Relaxed structures: Li2SrAsH

In Li2SrAsH, a fraction x of the As atoms was replaced by P. Every composition used one cell of 10 atoms with 2 of these sites, and the atoms and the lattice relaxed.

Li2SrAsH (Cmcm), relaxed in PBEsol (VASP):
{"group": "Cmcm", "cell": {"a": 4.208, "b": 11.047, "c": 7.215}, "sites": [["As", "4c", 0, 0.285, 0.25], ["H", "4a", 0, 0, 0], ["Li", "8f", 0, 0.1657, 0.5621], ["Sr", "4c", 0, 0.4344, 0.75]]}

Li2SrAsH (Cmcm), relaxed in WC (GPAW):
{"group": "Cmcm", "cell": {"a": 4.216, "b": 11.064, "c": 7.283}, "sites": [["As", "4c", 0, 0.2842, 0.25], ["H", "4a", 0, 0, 0], ["Li", "8f", 0, 0.1659, 0.5621], ["Sr", "4c", 0, 0.4351, 0.75]]}

Li2SrAsH (Cmcm), relaxed in vdW-DF-cx (SIESTA):
{"group": "Cmcm", "cell": {"a": 4.242, "b": 11.104, "c": 7.343}, "sites": [["As", "4c", 0, 0.2845, 0.25], ["H", "4a", 0, 0, 0], ["Li", "8f", 0, 0.1648, 0.562], ["Sr", "4c", 0, 0.4341, 0.75]]}

Li4Sr2AsPH2 (Amm2), relaxed in WC (GPAW):
{"group": "Amm2", "cell": {"a": 7.229, "b": 4.157, "c": 10.972}, "sites": [["As", "2a", 0, 0, 0.2832], ["H", "4c", 0.2543, 0, 0.9999], ["Li", "4c", 0.1927, 0, 0.8318], ["Li", "4c", 0.3174, 0, 0.1677], ["P", "2b", 0.5, 0, 0.7171], ["Sr", "2a", 0, 0, 0.5642], ["Sr", "2b", 0.5, 0, 0.4368]]}

Li4Sr2AsPH2 (Amm2), relaxed in r2SCAN (GPAW):
{"group": "Amm2", "cell": {"a": 7.272, "b": 4.182, "c": 11.057}, "sites": [["As", "2a", 0, 0, 0.2836], ["H", "4c", 0.2542, 0, 0.9999], ["Li", "4c", 0.1921, 0, 0.8313], ["Li", "4c", 0.3176, 0, 0.1681], ["P", "2b", 0.5, 0, 0.7168], ["Sr", "2a", 0, 0, 0.5647], ["Sr", "2b", 0.5, 0, 0.4363]]}

Li4Sr2AsPH2 (Amm2), relaxed in TM (VASP):
{"group": "Amm2", "cell": {"a": 7.058, "b": 4.167, "c": 10.996}, "sites": [["As", "2a", 0, 0, 0.2866], ["H", "4c", 0.2547, 0, 0.9999], ["Li", "4c", 0.1936, 0, 0.8332], ["Li", "4c", 0.3184, 0, 0.1661], ["P", "2b", 0.5, 0, 0.7137], ["Sr", "2a", 0, 0, 0.5671], ["Sr", "2b", 0.5, 0, 0.4342]]}

Li4Sr2AsPH2 (Amm2), relaxed in HSE06 (VASP):
{"group": "Amm2", "cell": {"a": 7.239, "b": 4.167, "c": 11.02}, "sites": [["As", "2a", 0, 0, 0.2838], ["H", "4c", 0.2541, 0, 0.9999], ["Li", "4c", 0.1918, 0, 0.8315], ["Li", "4c", 0.3178, 0, 0.168], ["P", "2b", 0.5, 0, 0.7166], ["Sr", "2a", 0, 0, 0.565], ["Sr", "2b", 0.5, 0, 0.4359]]}

Li4Sr2AsPH2 (Amm2), relaxed in vdW-DF-cx (SIESTA):
{"group": "Amm2", "cell": {"a": 7.288, "b": 4.191, "c": 11.014}, "sites": [["As", "2a", 0, 0, 0.2837], ["H", "4c", 0.254, 0, 0.9999], ["Li", "4c", 0.1923, 0, 0.8333], ["Li", "4c", 0.3167, 0, 0.1662], ["P", "2b", 0.5, 0, 0.7166], ["Sr", "2a", 0, 0, 0.5655], ["Sr", "2b", 0.5, 0, 0.4355]]}

Li2SrPH (Cmcm), relaxed in WC (GPAW):
{"group": "Cmcm", "cell": {"a": 4.102, "b": 10.877, "c": 7.164}, "sites": [["H", "4a", 0, 0, 0], ["Li", "8f", 0, 0.1697, 0.5631], ["P", "4c", 0, 0.2821, 0.25], ["Sr", "4c", 0, 0.4371, 0.75]]}

Li2SrPH (Cmcm), relaxed in r2SCAN (GPAW):
{"group": "Cmcm", "cell": {"a": 4.129, "b": 10.968, "c": 7.204}, "sites": [["H", "4a", 0, 0, 0], ["Li", "8f", 0, 0.1701, 0.5634], ["P", "4c", 0, 0.2826, 0.25], ["Sr", "4c", 0, 0.4365, 0.75]]}

Li2SrPH (Cmcm), relaxed in HSE06 (VASP):
{"group": "Cmcm", "cell": {"a": 4.111, "b": 10.926, "c": 7.173}, "sites": [["H", "4a", 0, 0, 0], ["Li", "8f", 0, 0.17, 0.5637], ["P", "4c", 0, 0.2827, 0.25], ["Sr", "4c", 0, 0.4362, 0.75]]}

Li2SrPH (Cmcm), relaxed in vdW-DF-cx (SIESTA):
{"group": "Cmcm", "cell": {"a": 4.14, "b": 10.923, "c": 7.222}, "sites": [["H", "4a", 0, 0, 0], ["Li", "8f", 0, 0.1679, 0.5628], ["P", "4c", 0, 0.283, 0.25], ["Sr", "4c", 0, 0.4357, 0.75]]}
